Relaxed structures: TiSn2S6

Biaxial strain was applied to TiSn2S6 in the (0001) plane. Positive strain is tensile. The atoms and the rest of the lattice relaxed, so that the only stress is the imposed one.

TiSn2S6 (P-3m1), -1.6% biaxial strain in the (0001) plane, relaxed in PBE+D3(BJ) (VASP):
{"group": "P-3m1", "cell": {"a": 3.521, "c": 17.349}, "sites": [["S", "2d", "1/3", "2/3", 0.0785], ["S", "2d", "1/3", "2/3", 0.4161], ["S", "2d", "1/3", "2/3", 0.7601], ["Sn", "2c", 0, 0, 0.3279], ["Ti", "1a", 0, 0, 0]]}

TiSn2S6 (P-3m1), -0.8% biaxial strain in the (0001) plane, relaxed in PBE+D3(BJ) (VASP):
{"group": "P-3m1", "cell": {"a": 3.549, "c": 17.26}, "sites": [["S", "2d", "1/3", "2/3", 0.0782], ["S", "2d", "1/3", "2/3", 0.416], ["S", "2d", "1/3", "2/3", 0.76], ["Sn", "2c", 0, 0, 0.328], ["Ti", "1a", 0, 0, 0]]}

TiSn2S6 (P-3m1), +0.8% biaxial strain in the (0001) plane, relaxed in PBE+D3(BJ) (VASP):
{"group": "P-3m1", "cell": {"a": 3.607, "c": 17.067}, "sites": [["S", "2d", "1/3", "2/3", 0.0776], ["S", "2d", "1/3", "2/3", 0.4159], ["S", "2d", "1/3", "2/3", 0.7598], ["Sn", "2c", 0, 0, 0.328], ["Ti", "1a", 0, 0, 0]]}

TiSn2S6 (P-3m1), +1.6% biaxial strain in the (0001) plane, relaxed in PBE+D3(BJ) (VASP):
{"group": "P-3m1", "cell": {"a": 3.635, "c": 16.963}, "sites": [["S", "2d", "1/3", "2/3", 0.0773], ["S", "2d", "1/3", "2/3", 0.4159], ["S", "2d", "1/3", "2/3", 0.7596], ["Sn", "2c", 0, 0, 0.3281], ["Ti", "1a", 0, 0, 0]]}

TiSn2S6 (P-3m1), +1.6% biaxial strain in the (0001) plane, other dimensions held, relaxed in PBE+D3(BJ) (VASP):
{"group": "P-3m1", "cell": {"a": 3.635, "c": 17.166}, "sites": [["S", "2d", "1/3", "2/3", 0.0765], ["S", "2d", "1/3", "2/3", 0.4147], ["S", "2d", "1/3", "2/3", 0.759], ["Sn", "2c", 0, 0, 0.3279], ["Ti", "1a", 0, 0, 0]]}
